Crystal record: Ti2N2Se (P63/mmc)

Ti2N2Se was derived from Hf2N2Se (P63/mmc) by replacing Hf by Ti.

Structure relaxed by r2SCAN in the program VASP. Also run on that structure: RPA@r2SCAN (VASP). Relaxed separately: PBEsol (VASP) and the machine-learned potential SevenNet-l3i5.

Computing times, on virtual CPUs of a shared Intel Xeon server
Method | k-points | One run
r2SCAN (VASP) | 10×10×3 | 3.9 min on 1 CPU
PBEsol (VASP) | 10×10×3 | 2.1 min on 1 CPU
SCAN (VASP) | 10×10×3 | 7.1 min on 1 CPU
HSE06 (VASP) | 10×10×4 | 29 min on 16 CPUs
RPA@r2SCAN (VASP) | n/a | 2.6 h on 16 CPUs
SevenNet-l3i5 | n/a | under 1 s on 1 CPU
One run is the wall time to compute the 10-atom cell from scratch, at fixed geometry with those k-points, plus any analysis of its bands, orbitals and charges, which differs between methods. HSE06 (VASP) takes its exact exchange from every second k-point along each axis. The RPA's time for a cell covers about twenty starts of its program, on the primitive cell and several k-meshes, which count as one run.

The RPA's numerical error is about 5 meV per atom in a crystal with a clear gap and 15 in one without, or at times three times that, so it doesn't resolve smaller differences. The density of states is a broadened average over interpolated bands, and can be 20% or more from the value at the Fermi level itself.

The crystal is hexagonal (P63/mmc). Its primitive cell in extended XYZ format, in Å:
10
Lattice="-1.7155 2.9713 0 -1.7155 -2.9713 0 0 0 12.5705" pbc="T T T"
N -1.715 -0.99 7.118
N -1.715 0.99 5.452
N -1.715 0.99 0.833
N -1.715 -0.99 11.737
Se 0 0 3.143
Se 0 0 9.428
Ti -1.715 -0.99 1.194
Ti -1.715 0.99 11.376
Ti -1.715 0.99 7.479
Ti -1.715 -0.99 5.091

Property | r2SCAN | PBEsol | RPA@r2SCAN | SevenNet-l3i5
Formation energy (eV/atom) | −1.544 | −1.446 | −1.322 | −1.338
Volume per atom (Å³) | 12.81 | 12.51 | n/a | 13.02
Bulk modulus (GPa) | 166 | 166 | n/a | 151
Density of states at E_F (states/eV per atom) | 0.08 | 0.12 | n/a | n/a
Shear modulus (GPa) | 66 | 67 | n/a | 35
Debye temperature from elasticity (K) | 505 | 505 | n/a | 373
Highest phonon at Γ (cm⁻¹) | n/a | 590 | n/a | 565

It has no band gap in r2SCAN, and the states at the Fermi level are mainly Ti d and Se p.

At 0 K, PBEsol finds no imaginary vibration at the zone centre.